Crystal record: Ba2Cd2SeS3O16 (P1)

Ba2Cd2SeS3O16 was derived from BaMnS2O8 (R-3) by replacing Mn by Cd, then replacing 25% of the S by Se in an ordered pattern.

VASP relaxed the cell in r2SCAN, with PBE PAW potentials (O, S, Se, Cd, Ba_sv_GW), a 520 eV cutoff, Gaussian smearing of 0.02 eV. That geometry also served for the hybrid HSE06 (VASP).

Computing times, on virtual CPUs of a shared Intel Xeon server
Method | k-points | One run
r2SCAN (VASP) | 4×4×3 | not given
r2SCAN (GPAW) | 4×4×3 | 59 min on 8 CPUs
HSE06 (VASP) | 3×3×2 | not given
One run is the wall time to compute the 24-atom cell from scratch, at fixed geometry with those k-points, plus any analysis of its bands, orbitals and charges, which differs between methods.

The formation energy's elemental references include the S8 molecule.

The crystal is triclinic (P1). Its primitive cell in fractional coordinates:
a, b, c = 5.045, 8.061, 8.745 Å; α, β, γ = 100.43°, 90.02°, 71.78°
O 0.5189 0.9636 0.1612
O 0.0264 0.9438 0.6568
O 0.4688 0.0594 0.8424
O 0.9742 0.0537 0.3438
O 0.977 0.6802 0.1068
O 0.4318 0.6845 0.6102
O 0.0626 0.3185 0.8889
O 0.566 0.3117 0.3925
O 0.4975 0.6803 0.9595
O 0.0081 0.6851 0.4771
O 0.4864 0.3172 0.0231
O 0.992 0.3132 0.5219
O 0.5221 0.6774 0.2737
O 0.0175 0.6866 0.7549
O 0.4759 0.3168 0.7443
O 0.9737 0.3124 0.244
Se 0.6316 0.7432 0.124
S 0.1232 0.7464 0.6242
S 0.3719 0.2569 0.8755
S 0.8748 0.2502 0.3757
Cd 0.2515 0.4932 0.2554
Cd 0.7525 0.4978 0.7429
Ba 0.9982 0.007 0.9965
Ba 0.4975 0.0009 0.5047

Property | r2SCAN | HSE06
Band gap (eV) | 4.48 | 5.77
Formation energy (eV/atom) | −1.875 | n/a
Volume per atom (Å³) | 13.82 | n/a
Harmonic-mean electron mass (m_e) | 0.696 | n/a

In r2SCAN the gap is nearly direct in this ordered cell; the valence edge is mainly O p; the conduction edge is mainly O p, O s and Cd s.

At 0 K, the machine-learned potential MACE-MPA-0 finds no imaginary vibration in a supercell of 48 atoms.